Relaxed structures: HfRhAs

The outermost plane of Hf on both faces of a (10-10) film of HfRhAs was replaced by Ti, Cr or Zr. The film has 18 atoms in its cell. They relaxed, at the in-plane lattice that an earlier step gave it.

A (10-10) film of HfRhAs, about 11 Å thick (on the ordered crystal's own axes), relaxed in PBEsol:
18
Lattice="3.8038 0 0 0 6.6042 0 0 0 23.4132" pbc="T T F"
Hf 0 4.629 6.735
As 1.902 0.061 6.756
Rh 1.902 2.574 7.481
Hf 0 0.544 8.728
Rh 1.902 4.979 8.758
As 0 3.194 8.948
Rh 1.902 2.475 10.419
As 1.902 0.001 10.66
Hf 0 4.657 11.219
Hf 0 1.355 12.194
As 1.902 3.303 12.753
Rh 1.902 5.777 12.994
As 0 6.496 14.465
Rh 1.902 1.677 14.656
Hf 0 3.846 14.685
Rh 1.902 5.876 15.932
Hf 0 1.327 16.678
As 1.902 3.364 16.657

A (10-10) film of HfRhAs, about 11 Å thick (on the ordered crystal's own axes), with Ti for the outermost Hf, relaxed in PBEsol:
18
Lattice="3.8038 0 0 0 6.6042 0 0 0 22.9435" pbc="T T F"
As 1.902 0.012 6.537
Ti 0 4.859 6.603
Rh 1.902 2.364 7.371
Hf 0 0.559 8.504
Rh 1.902 4.977 8.501
As 0 3.283 8.557
Rh 1.902 2.458 10.193
As 1.902 6.58 10.442
Hf 0 4.627 10.956
Hf 0 1.325 11.987
As 1.902 3.278 12.501
Rh 1.902 5.76 12.751
Rh 1.902 1.675 14.442
Hf 0 3.861 14.439
As 0 6.585 14.386
Rh 1.902 5.666 15.573
Ti 0 1.557 16.341
As 1.902 3.314 16.407

A (10-10) film of HfRhAs, about 11 Å thick (on the ordered crystal's own axes), with Cr for the outermost Hf, spin-polarized, relaxed in PBEsol:
18
Lattice="3.8038 0 0 0 6.6042 0 0 0 22.9435" pbc="T T F"
Cr 0 4.976 6.599
As 1.902 6.553 6.562
Rh 1.902 2.294 7.351
As 0 3.311 8.473
Hf 0 0.556 8.561
Rh 1.902 4.955 8.597
Rh 1.902 2.472 10.168
As 1.902 6.595 10.477
Hf 0 4.611 10.931
Hf 0 1.309 12.013
As 1.902 3.293 12.466
Rh 1.902 5.774 12.776
Rh 1.902 1.653 14.347
Hf 0 3.858 14.383
As 0 0.009 14.47
Rh 1.902 5.596 15.592
Cr 0 1.674 16.345
As 1.902 3.251 16.382

A (10-10) film of HfRhAs, about 11 Å thick (on the ordered crystal's own axes), with Zr for the outermost Hf, relaxed in PBEsol:
18
Lattice="3.8038 0 0 0 6.6042 0 0 0 22.9435" pbc="T T F"
Zr 0 4.687 6.4
As 1.902 0.041 6.514
Rh 1.902 2.429 7.35
Hf 0 0.559 8.478
Rh 1.902 5.001 8.506
As 0 3.286 8.632
Rh 1.902 2.465 10.186
As 1.902 6.597 10.433
Hf 0 4.655 10.973
Hf 0 1.353 11.97
As 1.902 3.295 12.51
Rh 1.902 5.767 12.758
As 0 6.588 14.312
Rh 1.902 1.699 14.438
Hf 0 3.861 14.465
Rh 1.902 5.731 15.594
As 1.902 3.343 16.429
Zr 0 1.384 16.543
